Relaxed structures: Pb2TiSnO6

One point defect at a time was put into Pb2TiSnO6: O vacancy (site 2 of 5); O vacancy (site 4 of 5); O vacancy (site 5 of 5). The perfect cell has 30 atoms. Its lattice was held, and the atoms relaxed.

A neutral O vacancy (site 2 of 5) in Pb2TiSnO6 (Amm2), 30-atom cell, relaxed in PBEsol (VASP):
29
Lattice="3.9947 -3.9829 4.1184 -3.9947 3.9829 4.1184 -3.9947 -7.9658 0" pbc="T T T"
O -1.905 0.185 1.82
O -2.028 -7.807 1.85
Pb -3.902 -6.287 1.975
Pb -0.335 -6.147 2.022
O -1.908 -3.884 1.954
Pb -0.089 -2.329 1.981
Ti -6.091 -4.039 3.941
Ti -2.21 -3.939 3.937
Sn -1.998 0.005 3.949
Sn -1.986 -8.579 3.952
O -0.034 -7.737 3.961
O -3.95 -7.644 3.961
O -6.008 -5.858 3.961
O 2.028 -5.922 3.951
O -1.852 -5.76 3.957
Ti 2.043 -4.154 3.951
O -4.001 -3.944 3.971
O 0.209 -3.747 3.955
O -5.891 -2.027 4.002
O -1.82 -1.989 3.986
O -3.993 0.209 3.996
Pb -0.333 -6.124 5.833
Pb -3.914 -6.261 5.896
Pb -0.114 -2.324 5.897
O -1.882 -3.913 5.971
O -2.026 -7.783 6.084
O -1.896 0.204 6.098
O -4.004 -7.747 8.083
Sn -2.03 -4.031 8.072

A neutral O vacancy (site 4 of 5) in Pb2TiSnO6 (Amm2), 30-atom cell, relaxed in PBEsol (VASP):
29
Lattice="3.9947 -3.9829 4.1184 -3.9947 3.9829 4.1184 -3.9947 -7.9658 0" pbc="T T T"
Pb -4.119 -5.989 1.532
Pb 0.124 -1.977 1.532
O -1.951 -8.027 1.921
O -2.044 0.061 1.921
O -1.997 -3.983 1.975
Ti -6.02 -3.956 3.814
Ti -1.997 -3.983 3.784
Ti 2.025 -4.009 3.814
Sn -2.309 -7.931 3.948
Sn -1.685 -0.035 3.948
O -0.086 -8.036 4.113
O -5.959 -5.905 4.106
O -1.991 -5.892 4.11
O 1.981 -5.914 4.111
O -3.99 -3.958 4.084
O -0.005 -4.007 4.084
O -5.976 -2.052 4.111
O -2.003 -2.074 4.11
O 1.964 -2.061 4.106
O -3.909 0.07 4.113
Pb -0.076 -5.904 5.677
Pb -3.919 -2.062 5.677
Pb -4.092 -5.573 5.901
Pb 0.097 -2.393 5.901
O -2.03 -7.991 6.118
O -1.997 -3.983 6.069
O -1.964 0.026 6.118
Sn -1.997 -3.983 8.091
O 0 0 8.208

A neutral O vacancy (site 5 of 5) in Pb2TiSnO6 (Amm2), 30-atom cell, relaxed in PBEsol (VASP):
29
Lattice="3.9947 -3.9829 4.1184 -3.9947 3.9829 4.1184 -3.9947 -7.9658 0" pbc="T T T"
O -3.988 -7.961 0.05
Pb -4.207 -5.936 1.547
Pb -0.156 -1.899 1.594
O -2.044 -3.936 2.02
O -2.035 0.06 1.951
Sn -1.997 -7.966 3.292
Ti -5.992 -3.983 3.814
Ti -1.998 -3.995 3.81
Ti 1.998 -3.97 3.81
O 0 -3.983 4.042
Sn -1.977 0.043 3.958
O -1.986 -5.912 4.099
O 1.986 -2.054 4.099
O -3.945 -7.951 4.218
O -0.049 -7.981 4.218
O 1.996 -5.931 4.152
O -4.001 -3.987 4.169
O -1.996 -2.035 4.152
O -6.001 -5.874 4.267
O -5.983 -2.092 4.267
O -3.995 0 4.304
Pb -3.782 -6.012 5.666
Pb -0.072 -5.891 5.672
Pb -3.839 -2.083 5.713
Pb 0.072 -2.075 5.672
O -1.96 -4.042 6.069
O -1.95 -0.047 6.139
O -1.997 -7.966 6.199
Sn -2.018 -4.026 8.076
